Relaxed structures: HfZrTiN3

The amount of P in HfZrTiN3 was varied, by putting it in place of one N atom (next to 3 Hf and 3 Zr) in cells of 24 and 12 atoms. In each cell the atoms and the lattice relaxed.

P substituting for N (next to 3 Hf and 3 Zr) in HfZrTiN3 (P3m1), 8.33% P, relaxed in r2SCAN (VASP):
{"group": "P3m1", "cell": {"a": 6.413, "c": 7.806}, "sites": [["Hf", "1c", "2/3", "1/3", 0.0044], ["Hf", "3d", 0.1729, 0.3458, 0.0207], ["N", "1b", "1/3", "2/3", 0.1821], ["N", "1c", "2/3", "1/3", 0.4704], ["N", "3d", 0.0021, 0.5011, 0.8446], ["N", "3d", 0.1674, 0.3349, 0.4838], ["N", "3d", 0.3366, 0.1683, 0.1736], ["P", "1a", 0, 0, 0.8335], ["Ti", "1a", 0, 0, 0.3378], ["Ti", "3d", 0.5009, 0.0019, 0.3354], ["Zr", "1b", "1/3", "2/3", 0.6592], ["Zr", "3d", 0.3506, 0.1753, 0.6462]]}

P substituting for N (next to 3 Hf and 3 Zr) in HfZrTiN3 (P3m1), 8.33% P, relaxed in PBEsol (Quantum ESPRESSO):
{"group": "P3m1", "cell": {"a": 6.37, "c": 7.747}, "sites": [["Hf", "1c", "2/3", "1/3", 0.0048], ["Hf", "3d", 0.1734, 0.3468, 0.0212], ["N", "1b", "1/3", "2/3", 0.1859], ["N", "1c", "2/3", "1/3", 0.471], ["N", "3d", 0.0011, 0.5006, 0.8413], ["N", "3d", 0.1675, 0.335, 0.4838], ["N", "3d", 0.3359, 0.1679, 0.1762], ["P", "1a", 0, 0, 0.8332], ["Ti", "1a", 0, 0, 0.3367], ["Ti", "3d", 0.5005, 0.001, 0.3348], ["Zr", "1b", "1/3", "2/3", 0.6602], ["Zr", "3d", 0.3499, 0.175, 0.6454]]}

P substituting for N (next to 3 Hf and 3 Zr) in HfZrTiN3 (P3m1), 16.7% P, relaxed in r2SCAN (VASP):
12
Lattice="3.224 0 0 -1.612 2.7921 0 0 0 16.0271" pbc="T T T"
N 0 1.861 1.213
Ti 1.612 0.931 2.502
N 0 0 3.587
Zr 0 1.861 4.869
P 1.612 0.931 6.718
Hf 0 0 8.501
N 0 1.861 9.696
Ti 1.612 0.931 10.889
N 0 0 12.074
Zr 0 1.861 13.362
N 1.612 0.931 14.753
Hf 0 0 16.012

P substituting for N (next to 3 Hf and 3 Zr) in HfZrTiN3 (P3m1), 16.7% P, relaxed in PBEsol (Quantum ESPRESSO):
12
Lattice="3.1944 0 0 -1.5972 2.7664 0 0 0 15.9737" pbc="T T T"
N 0 1.844 1.225
Ti 1.597 0.922 2.475
N 0 0 3.563
Zr 0 1.844 4.829
P 1.597 0.922 6.684
Hf 0 0 8.493
N 0 1.844 9.695
Ti 1.597 0.922 10.863
N 0 0 12.035
Zr 0 1.844 13.324
N 1.597 0.922 14.688
Hf 0 0 15.955
